Relaxed structures: MoAlB

In MoAlB, every Mo atom was replaced by V, Ta or W. Each began in the structure of MoAlB, and the atoms and the lattice relaxed within its symmetry.

MoAlB (Cmcm), relaxed in optPBE-vdW (VASP):
{"group": "Cmcm", "cell": {"a": 3.242, "b": 14.033, "c": 3.117}, "sites": [["Al", "4c", 0, 0.3012, 0.75], ["B", "4c", 0, 0.4667, 0.75], ["Mo", "4c", 0, 0.0897, 0.75]]}

MoAlB (Cmcm), relaxed in r2SCAN+SOC (our DFT code):
{"group": "Cmcm", "cell": {"a": 3.204, "b": 13.973, "c": 3.098}, "sites": [["Al", "4c", 0, 0.3014, 0.75], ["B", "4c", 0, 0.4664, 0.75], ["Mo", "4c", 0, 0.0893, 0.75]]}

MoAlB (Cmcm), relaxed in HSE06 (our DFT code):
{"group": "Cmcm", "cell": {"a": 3.197, "b": 13.917, "c": 3.087}, "sites": [["Al", "4c", 0, 0.3018, 0.25], ["B", "4c", 0, 0.4665, 0.25], ["Mo", "4c", 0, 0.0891, 0.25]]}

VAlB (Cmcm), relaxed in r2SCAN (our DFT code):
{"group": "Cmcm", "cell": {"a": 3.074, "b": 14.108, "c": 2.993}, "sites": [["Al", "4c", 0, 0.3063, 0.75], ["B", "4c", 0, 0.4678, 0.75], ["V", "4c", 0, 0.0838, 0.75]]}

VAlB (Cmcm), relaxed in optPBE-vdW (VASP):
{"group": "Cmcm", "cell": {"a": 3.111, "b": 14.183, "c": 3.013}, "sites": [["Al", "4c", 0, 0.3063, 0.25], ["B", "4c", 0, 0.4682, 0.25], ["V", "4c", 0, 0.0839, 0.25]]}

VAlB (Cmcm), relaxed in r2SCAN+SOC (our DFT code):
{"group": "Cmcm", "cell": {"a": 3.074, "b": 14.107, "c": 2.993}, "sites": [["Al", "4c", 0, 0.3063, 0.25], ["B", "4c", 0, 0.4678, 0.25], ["V", "4c", 0, 0.0838, 0.25]]}

VAlB (Cmcm), relaxed in HSE06 (our DFT code):
{"group": "Cmcm", "cell": {"a": 3.044, "b": 14.132, "c": 2.984}, "sites": [["Al", "4c", 0, 0.3075, 0.75], ["B", "4c", 0, 0.4677, 0.75], ["V", "4c", 0, 0.0831, 0.75]]}

TaAlB (Cmcm), relaxed in optPBE-vdW (VASP):
{"group": "Cmcm", "cell": {"a": 3.362, "b": 14.67, "c": 3.099}, "sites": [["Al", "4c", 0, 0.2987, 0.75], ["B", "4c", 0, 0.4695, 0.75], ["Ta", "4c", 0, 0.0895, 0.75]]}

TaAlB (Cmcm), relaxed in LDA (VASP):
{"group": "Cmcm", "cell": {"a": 3.289, "b": 14.483, "c": 3.068}, "sites": [["Al", "4c", 0, 0.2994, 0.25], ["B", "4c", 0, 0.4691, 0.25], ["Ta", "4c", 0, 0.0888, 0.25]]}

TaAlB (Cmcm), relaxed in r2SCAN+SOC (our DFT code):
{"group": "Cmcm", "cell": {"a": 3.318, "b": 14.562, "c": 3.087}, "sites": [["Al", "4c", 0, 0.2989, 0.75], ["B", "4c", 0, 0.4688, 0.75], ["Ta", "4c", 0, 0.089, 0.75]]}

TaAlB (Cmcm), relaxed in HSE06 (our DFT code):
{"group": "Cmcm", "cell": {"a": 3.318, "b": 14.61, "c": 3.078}, "sites": [["Al", "4c", 0, 0.299, 0.75], ["B", "4c", 0, 0.4697, 0.75], ["Ta", "4c", 0, 0.0892, 0.75]]}

WAlB (Cmcm), relaxed in r2SCAN (our DFT code):
{"group": "Cmcm", "cell": {"a": 3.203, "b": 13.917, "c": 3.105}, "sites": [["Al", "4c", 0, 0.3001, 0.75], ["B", "4c", 0, 0.4655, 0.75], ["W", "4c", 0, 0.0902, 0.75]]}

WAlB (Cmcm), relaxed in optPBE-vdW (VASP):
{"group": "Cmcm", "cell": {"a": 3.242, "b": 13.986, "c": 3.127}, "sites": [["Al", "4c", 0, 0.2998, 0.75], ["B", "4c", 0, 0.4658, 0.75], ["W", "4c", 0, 0.0908, 0.75]]}

WAlB (Cmcm), relaxed in r2SCAN+SOC (our DFT code):
{"group": "Cmcm", "cell": {"a": 3.201, "b": 13.918, "c": 3.105}, "sites": [["Al", "4c", 0, 0.3001, 0.75], ["B", "4c", 0, 0.4655, 0.75], ["W", "4c", 0, 0.0902, 0.75]]}

WAlB (Cmcm), relaxed in HSE06 (our DFT code):
{"group": "Cmcm", "cell": {"a": 3.205, "b": 13.889, "c": 3.096}, "sites": [["Al", "4c", 0, 0.3004, 0.75], ["B", "4c", 0, 0.4658, 0.75], ["W", "4c", 0, 0.0902, 0.75]]}

TaAlB (Cmcm), held on the lattice of MoAlB, relaxed in r2SCAN (our DFT code):
{"group": "Cmcm", "cell": {"a": 3.204, "b": 13.974, "c": 3.097}, "sites": [["Al", "4c", 0, 0.2977, 0.75], ["B", "4c", 0, 0.4665, 0.75], ["Ta", "4c", 0, 0.0903, 0.75]]}

TaAlB (Cmcm), held on the lattice of MoAlB, relaxed in PBEsol (our DFT code):
{"group": "Cmcm", "cell": {"a": 3.187, "b": 13.964, "c": 3.091}, "sites": [["Al", "4c", 0, 0.298, 0.75], ["B", "4c", 0, 0.4666, 0.75], ["Ta", "4c", 0, 0.09, 0.75]]}

TaAlB (Cmcm), held on the lattice of MoAlB, relaxed in optPBE-vdW (VASP):
{"group": "Cmcm", "cell": {"a": 3.242, "b": 14.034, "c": 3.117}, "sites": [["Al", "4c", 0, 0.2974, 0.75], ["B", "4c", 0, 0.4669, 0.75], ["Ta", "4c", 0, 0.0907, 0.75]]}

TaAlB (Cmcm), held on the lattice of MoAlB, relaxed in LDA (VASP):
{"group": "Cmcm", "cell": {"a": 3.175, "b": 13.883, "c": 3.077}, "sites": [["Al", "4c", 0, 0.298, 0.75], ["B", "4c", 0, 0.4667, 0.75], ["Ta", "4c", 0, 0.0902, 0.75]]}

TaAlB (Cmcm), held on the lattice of MoAlB, relaxed in r2SCAN+SOC (our DFT code):
{"group": "Cmcm", "cell": {"a": 3.204, "b": 13.972, "c": 3.098}, "sites": [["Al", "4c", 0, 0.2977, 0.25], ["B", "4c", 0, 0.4665, 0.25], ["Ta", "4c", 0, 0.0901, 0.25]]}

TaAlB (Cmcm), held on the lattice of MoAlB, relaxed in HSE06 (our DFT code):
{"group": "Cmcm", "cell": {"a": 3.197, "b": 13.917, "c": 3.087}, "sites": [["Al", "4c", 0, 0.2978, 0.75], ["B", "4c", 0, 0.4668, 0.75], ["Ta", "4c", 0, 0.0905, 0.75]]}
